Relaxed structures: In2Ga5As2Sb5

In In2Ga5As2Sb5, one As atom in 4 was replaced by P, Se or Te. All runs used one cell of 28 atoms, in which the atoms and the lattice relaxed.

In2Ga5As2Sb5 (Imm2), relaxed in HSE06:
{"group": "Imm2", "cell": {"a": 4.325, "b": 30.356, "c": 6.12}, "sites": [["As", "4d", 0, 0.0654, 0.26], ["Ga", "2a", 0, 0, 0.016], ["Ga", "4d", 0, 0.2852, 0.0042], ["Ga", "4d", 0, 0.4323, 0.982], ["In", "4d", 0, 0.1365, 0.0084], ["Sb", "2b", 0, 0.5, 0.2592], ["Sb", "4d", 0, 0.2148, 0.2583], ["Sb", "4d", 0, 0.3602, 0.2246]]}

In2Ga5As2Sb5 (Imm2), relaxed in HSE12s+SOC:
{"group": "Imm2", "cell": {"a": 4.321, "b": 30.337, "c": 6.117}, "sites": [["As", "4d", 0, 0.4345, 0.7403], ["Ga", "2b", 0, 0.5, 0.9841], ["Ga", "4d", 0, 0.0677, 0.0184], ["Ga", "4d", 0, 0.2148, 0.9954], ["In", "4d", 0, 0.3635, 0.9914], ["Sb", "2a", 0, 0, 0.7412], ["Sb", "4d", 0, 0.1397, 0.7751], ["Sb", "4d", 0, 0.2852, 0.7417]]}

P substituting for As in In2Ga5As2Sb5 (Imm2), 1 in 4, relaxed in r2SCAN:
28
Lattice="4.3086 -0.0008 -6.1107 -4.3084 -0.0008 -6.1106 -2.1542 15.1511 -3.0532" pbc="T T T"
Ga 0.004 13.121 -12.104
As -2.154 13.215 -10.759
Sb -2.153 8.648 -10.742
Sb -2.154 4.209 -10.523
Ga -2.154 6.502 -9.206
In -2.154 11.046 -9.23
Ga -2.097 2.036 -9.008
Ga 2.097 2.036 -9.007
P 0 1.97 -7.697
Sb -4.309 6.508 -7.691
Sb 0 6.471 -7.684
Sb -4.308 10.931 -7.473
Sb 0 10.915 -7.471
Ga 0 0.069 -6.233
In -4.309 4.123 -6.169
In 0 4.057 -6.18
Ga -4.309 8.645 -6.15
Ga 0 8.622 -6.149
Ga -0.004 13.114 -5.995
Sb -2.154 0.021 -4.643
Sb 2.154 0.017 -4.642
Sb -2.156 8.634 -4.634
As -2.154 13.183 -4.645
Sb -2.155 4.206 -4.414
Ga -2.154 6.495 -3.095
In -2.155 11.022 -3.117
As 0 1.971 -1.596
Ga 0 0.007 -0.093

P substituting for As in In2Ga5As2Sb5 (Imm2), 1 in 4, relaxed in PBEsol:
28
Lattice="4.2942 -0.0007 -6.0852 -4.294 -0.0008 -6.085 -2.1469 15.0874 -3.0407" pbc="T T T"
Ga 0.004 13.067 -12.052
Sb -2.145 8.618 -10.695
As -2.147 13.162 -10.717
Sb -2.146 4.191 -10.481
Ga -2.147 6.477 -9.168
In -2.146 11.006 -9.191
Ga -2.087 2.027 -8.966
Ga 2.087 2.027 -8.966
P 0 1.962 -7.668
Sb -4.294 6.474 -7.657
Sb 0.001 6.435 -7.649
Sb -4.294 10.885 -7.444
Sb 0 10.867 -7.441
Ga 0 0.073 -6.204
In 0 4.033 -6.153
In -4.294 4.101 -6.143
Ga -4.294 8.607 -6.125
Ga 0.001 8.581 -6.123
Ga -0.004 13.058 -5.968
Sb -2.146 0.022 -4.624
Sb 2.146 0.018 -4.624
Sb -2.148 8.603 -4.614
As -2.147 13.129 -4.629
Sb -2.147 4.187 -4.397
Ga -2.147 6.469 -3.082
In -2.148 10.979 -3.105
As 0 1.963 -1.595
Ga 0 0.008 -0.089

P substituting for As in In2Ga5As2Sb5 (Imm2), 1 in 4, relaxed in HSE06:
28
Lattice="4.3113 -0.0009 -6.1041 -4.3117 -0.0008 -6.1044 -2.1561 15.1448 -3.0501" pbc="T T T"
Ga 0.004 13.104 -12.102
Sb -2.155 8.647 -10.729
As -2.156 13.198 -10.745
Sb -2.156 4.217 -10.522
Ga -2.156 6.504 -9.186
In -2.155 11.033 -9.213
Ga -2.098 2.047 -9.012
Ga 2.098 2.047 -9.011
P 0 1.979 -7.686
Sb -4.313 6.504 -7.68
Sb 0 6.466 -7.673
Sb -4.312 10.918 -7.476
Sb -0.001 10.901 -7.473
Ga 0 0.069 -6.229
In -4.312 4.131 -6.157
In 0 4.063 -6.168
Ga -4.312 8.639 -6.134
Ga 0 8.615 -6.131
Ga -0.004 13.096 -5.999
Sb -2.156 0.02 -4.635
Sb 2.155 0.016 -4.635
Sb -2.158 8.632 -4.627
As -2.156 13.167 -4.638
Sb -2.156 4.213 -4.419
Ga -2.156 6.496 -3.082
In -2.156 11.009 -3.107
As 0 1.981 -1.591
Ga 0 0.007 -0.095

P substituting for As in In2Ga5As2Sb5 (Imm2), 1 in 4, relaxed in HSE12s+SOC:
28
Lattice="4.3087 -0.0008 -6.0995 -4.309 -0.0009 -6.0997 -2.1544 15.1356 -3.0478" pbc="T T T"
Ga 0.004 13.097 -12.09
Sb -2.153 8.641 -10.721
As -2.154 13.191 -10.736
Sb -2.154 4.212 -10.515
Ga -2.155 6.498 -9.181
In -2.154 11.027 -9.207
Ga -2.097 2.044 -9.001
Ga 2.096 2.044 -9
P 0 1.978 -7.679
Sb -4.31 6.499 -7.675
Sb 0 6.462 -7.668
Sb -4.309 10.913 -7.47
Sb 0 10.897 -7.468
Ga 0 0.069 -6.223
In -4.309 4.127 -6.153
In 0 4.06 -6.165
Ga -4.309 8.635 -6.132
Ga 0 8.612 -6.129
Ga -0.004 13.089 -5.992
Sb -2.154 0.02 -4.631
Sb 2.154 0.016 -4.63
Sb -2.156 8.627 -4.624
As -2.155 13.16 -4.634
Sb -2.155 4.209 -4.416
Ga -2.154 6.49 -3.082
In -2.155 11.003 -3.107
As 0 1.979 -1.589
Ga 0 0.007 -0.095

Se substituting for As in In2Ga5As2Sb5 (Imm2), 1 in 4, relaxed in r2SCAN:
28
Lattice="4.3686 0.0022 -6.1235 -4.3726 0.0025 -6.1264 -2.1869 15.2218 -3.0689" pbc="T T T"
Ga 0.007 13.159 -12.114
Sb -2.193 8.69 -10.799
As -2.19 13.242 -10.809
Sb -2.17 4.249 -10.555
In -2.188 11.077 -9.251
Ga -2.203 6.558 -9.239
Ga -2.186 15.143 -9.234
Ga -2.292 2.052 -9.08
Sb -0.005 6.558 -7.755
Se -0.004 1.978 -7.712
Sb -4.374 6.562 -7.726
Sb -4.387 15.211 -7.711
Sb 0.01 15.213 -7.708
Sb -4.372 10.983 -7.51
Sb -0.005 10.981 -7.512
In -4.372 4.179 -6.193
Ga -4.371 8.7 -6.165
Ga -0.004 8.692 -6.175
In 0 4.233 -6.138
Ga -0.014 13.156 -5.992
Sb -2.185 8.679 -4.671
As -2.188 13.229 -4.662
Sb -2.205 4.241 -4.43
Ga -2.187 15.198 -3.163
Ga -2.173 6.548 -3.111
In -2.185 11.063 -3.12
Ga -2.082 2.046 -2.954
As -0.001 1.983 -1.559

Se substituting for As in In2Ga5As2Sb5 (Imm2), 1 in 4, relaxed in PBEsol:
28
Lattice="4.3523 0.0027 -6.0982 -4.3545 0.0029 -6.0997 -2.1777 15.1601 -3.0568" pbc="T T T"
Ga 0.011 13.105 -12.062
Sb -2.183 8.663 -10.751
As -2.18 13.194 -10.769
Sb -2.157 4.234 -10.511
Ga -2.193 6.535 -9.199
In -2.179 11.042 -9.215
Ga -2.177 15.091 -9.194
Ga -2.274 2.044 -9.04
Se -0.002 1.973 -7.685
Sb -4.355 6.532 -7.69
Sb -0.004 6.525 -7.72
Sb -4.37 15.148 -7.678
Sb 0.013 15.148 -7.677
Sb -4.352 10.939 -7.481
Sb -0.005 10.934 -7.484
In -4.354 4.16 -6.17
In 0 4.208 -6.111
Ga -4.353 8.664 -6.137
Ga -0.003 8.652 -6.148
Ga -0.015 13.1 -5.966
Sb -2.175 8.649 -4.649
As -2.178 13.173 -4.646
Sb -2.199 4.226 -4.412
Ga -2.163 6.524 -3.096
In -2.176 11.02 -3.106
Ga -2.177 15.133 -3.147
Ga -2.082 2.039 -2.94
As 0 1.972 -1.553

Se substituting for As in In2Ga5As2Sb5 (Imm2), 1 in 4, relaxed in HSE06:
28
Lattice="4.3846 0.0041 -6.1288 -4.3764 0.004 -6.1229 -2.1881 15.2103 -3.0715" pbc="T T T"
Ga 0.021 13.147 -12.107
Sb -2.186 8.69 -10.802
As -2.183 13.224 -10.814
Sb -2.168 4.249 -10.566
In -2.187 11.069 -9.251
Ga -2.199 6.555 -9.242
Ga -2.185 15.136 -9.242
Ga -2.289 2.053 -9.082
Sb 0.005 6.554 -7.76
Se 0.005 1.994 -7.718
Sb -4.373 6.551 -7.723
Sb -4.383 15.196 -7.709
Sb 0.015 15.197 -7.713
Sb -4.37 10.974 -7.515
Sb 0.001 10.973 -7.524
In -4.377 4.179 -6.186
Ga -4.375 8.694 -6.164
Ga 0.002 8.689 -6.179
In 0.002 4.236 -6.145
Ga -0.01 13.142 -5.984
Sb -2.182 8.681 -4.67
As -2.186 13.211 -4.661
Sb -2.201 4.243 -4.439
Ga -2.188 15.185 -3.159
Ga -2.174 6.547 -3.112
In -2.187 11.054 -3.112
Ga -2.086 2.048 -2.954
As 0.002 1.988 -1.558

Te substituting for As in In2Ga5As2Sb5 (Imm2), 1 in 4, relaxed in r2SCAN:
28
Lattice="4.3804 0.0056 -6.1531 -4.4011 0.0058 -6.1678 -2.201 15.2986 -3.0981" pbc="T T T"
Ga -0.013 13.204 -12.158
Sb -2.22 8.724 -10.871
As -2.216 13.242 -10.864
Sb -2.188 4.306 -10.638
Ga -2.225 6.604 -9.288
In -2.211 11.089 -9.289
Ga -2.401 2.07 -9.234
Ga -2.211 15.087 -9.239
Te -0.017 2.006 -7.767
Sb -4.409 6.608 -7.78
Sb -0.017 6.675 -7.814
Sb -4.427 15.238 -7.762
Sb 0.004 15.245 -7.76
Sb -4.407 11.033 -7.555
Sb -0.012 11.057 -7.557
In -4.393 4.211 -6.26
Ga -4.398 8.747 -6.205
Ga -0.012 8.782 -6.201
In -0.008 4.417 -6.14
Ga -0.015 13.212 -5.997
Sb -2.205 8.736 -4.704
As -2.205 13.281 -4.694
Sb -2.231 4.304 -4.473
Ga -2.196 15.258 -3.206
Ga -2.006 2.063 -3.074
Ga -2.186 6.607 -3.13
In -2.193 11.117 -3.133
As -0.005 1.99 -1.574

Te substituting for As in In2Ga5As2Sb5 (Imm2), 1 in 4, relaxed in PBEsol:
28
Lattice="4.3659 0.0053 -6.1262 -4.3841 0.0054 -6.1392 -2.1924 15.2281 -3.0829" pbc="T T T"
Ga -0.01 13.142 -12.101
Sb -2.209 8.689 -10.819
As -2.205 13.183 -10.821
Sb -2.175 4.288 -10.591
Ga -2.385 2.06 -9.189
Ga -2.215 6.575 -9.244
In -2.202 11.044 -9.247
Ga -2.201 15.023 -9.195
Sb -0.014 6.639 -7.776
Te -0.014 1.996 -7.735
Sb -4.39 6.575 -7.742
Sb -4.412 15.166 -7.727
Sb 0.009 15.173 -7.725
Sb -4.39 10.983 -7.524
Sb -0.011 11.007 -7.526
In -4.378 4.189 -6.232
Ga -4.381 8.707 -6.174
Ga -0.01 8.74 -6.171
In -0.008 4.387 -6.111
Ga -0.014 13.15 -5.968
Sb -2.196 8.7 -4.681
As -2.196 13.217 -4.677
Sb -2.226 4.284 -4.454
Ga -2.188 15.186 -3.187
Ga -2.005 2.052 -3.057
Ga -2.177 6.577 -3.113
In -2.185 11.067 -3.119
As -0.005 1.979 -1.566

Te substituting for As in In2Ga5As2Sb5 (Imm2), 1 in 4, relaxed in HSE06:
28
Lattice="4.4091 0.006 -6.1558 -4.4071 0.006 -6.1543 -2.2036 15.2638 -3.092" pbc="T T T"
Ga 0.007 13.177 -12.142
Sb -2.205 8.709 -10.859
As -2.203 13.205 -10.859
Sb -2.178 4.295 -10.632
Ga -2.216 6.588 -9.277
In -2.205 11.065 -9.275
Ga -2.391 2.066 -9.206
Ga -2.203 15.054 -9.23
Te 0.001 2.01 -7.768
Sb -4.407 6.587 -7.769
Sb 0.001 6.651 -7.808
Sb -4.425 15.209 -7.752
Sb 0.02 15.215 -7.755
Sb -4.407 11.008 -7.551
Sb 0.003 11.03 -7.558
In -4.405 4.205 -6.237
Ga -4.405 8.728 -6.192
Ga -0.001 8.76 -6.197
In 0.001 4.401 -6.133
Ga -0.006 13.183 -5.987
Sb -2.201 8.721 -4.698
As -2.203 13.243 -4.69
Sb -2.225 4.293 -4.475
Ga -2.202 15.223 -3.195
Ga -2.017 2.059 -3.051
Ga -2.191 6.591 -3.123
In -2.2 11.091 -3.122
As 0 1.995 -1.572
